Relaxed structures: Al2SiO5

One point defect at a time was put into Al2SiO5: Al vacancy (site 3 of 4); Si vacancy (site 1 of 2). The perfect cell has 32 atoms. Its lattice was held, and the atoms relaxed.

A neutral Al vacancy (site 3 of 4) in Al2SiO5 (P-1), 32-atom cell, spin-polarized, relaxed in r2SCAN (VASP):
31
Lattice="5.5681 0.0004 -0.0001 1.3728 6.989 0.0003 0.001 2.2048 7.5345" pbc="T T T"
O 3.388 2.126 0.45
O 0.745 2.109 0.492
Si 4.905 5.05 0.505
Al 4.82 0.943 0.627
O 1.958 6.542 1.076
O 4.913 6.577 1.162
O 4.883 3.972 1.741
O 2.057 4.084 2.067
Al 3.467 2.908 2.217
Al 0.68 2.746 2.265
O 4.745 1.534 2.389
Si 2.009 5.669 2.496
O 2.166 1.684 2.76
Al 4.79 7.163 2.958
O 6.183 5.996 3.258
O 3.342 6.009 3.351
O 0.627 3.172 4.1
O 3.58 3.189 4.133
Al 2.128 2.17 4.605
O 4.619 7.624 4.765
Si 4.901 3.487 5.031
O 2.385 7.74 5.091
Al 3.474 6.267 5.304
O 4.75 5.027 5.529
O 2.171 5.14 5.812
O 2.019 2.642 6.403
O 5.008 2.605 6.415
Al 2.149 8.208 6.848
Si 2.057 4.128 7.078
O 3.587 7.041 7.135
O 6.307 7.094 7.228

A neutral Al vacancy (site 3 of 4) in Al2SiO5 (P-1), 32-atom cell, spin-polarized, relaxed in PBEsol (Quantum ESPRESSO):
31
Lattice="5.5913 -0.0003 -0.0007 1.3777 7.0131 0.0005 -0.0001 2.2128 7.5627" pbc="T T T"
O 3.402 2.145 0.447
O 0.741 2.124 0.495
Si 4.935 5.077 0.499
Al 4.841 0.938 0.63
O 1.976 6.587 1.087
O 4.922 6.612 1.153
O 4.904 3.996 1.753
O 2.06 4.107 2.071
Al 3.478 2.927 2.226
Al 0.684 2.761 2.271
O 4.763 1.543 2.396
Si 2.01 5.705 2.506
O 2.175 1.69 2.767
Al 4.819 7.171 2.971
O 6.223 6.032 3.293
O 3.363 6.018 3.365
O 0.632 3.171 4.112
O 3.593 3.205 4.15
Al 2.137 2.16 4.629
O 4.637 7.646 4.778
Si 4.928 3.508 5.05
O 2.388 7.756 5.12
Al 3.491 6.268 5.327
O 4.807 5.049 5.539
O 2.156 5.159 5.834
O 2.025 2.643 6.433
O 5.025 2.61 6.437
Al 2.14 8.216 6.887
Si 2.056 4.146 7.097
O 3.593 7.052 7.167
O 6.313 7.111 7.229

A neutral Si vacancy (site 1 of 2) in Al2SiO5 (P-1), 32-atom cell, spin-polarized, relaxed in r2SCAN (VASP):
31
Lattice="5.5681 0.0004 -0.0001 1.3728 6.989 0.0003 0.001 2.2048 7.5345" pbc="T T T"
O 3.366 2.141 0.406
O 0.737 2.085 0.482
Si 4.906 5.056 0.543
Al 4.767 0.938 0.603
O 1.954 6.722 1.023
O 4.961 6.566 1.168
O 4.886 3.952 1.75
O 2.006 3.962 1.879
Al 3.464 2.901 2.232
Al 0.665 2.674 2.274
O 4.721 1.522 2.388
O 2.171 1.592 2.806
Al 4.807 7.151 2.939
O 3.492 5.914 3.472
O 6.224 6.039 3.508
O 0.649 3.131 4.077
O 3.555 3.23 4.126
Al 2.159 2.053 4.621
O 4.77 7.61 4.829
Si 4.915 3.52 4.983
O 2.206 7.653 5.153
Al 3.482 6.304 5.337
Al 6.267 6.51 5.302
O 4.917 5.125 5.408
O 2.049 5.234 5.832
O 1.998 2.639 6.367
O 4.961 2.679 6.373
Al 2.153 8.24 6.902
Si 2.038 4.135 7.034
O 3.583 7.049 7.145
O 6.216 7.094 7.095
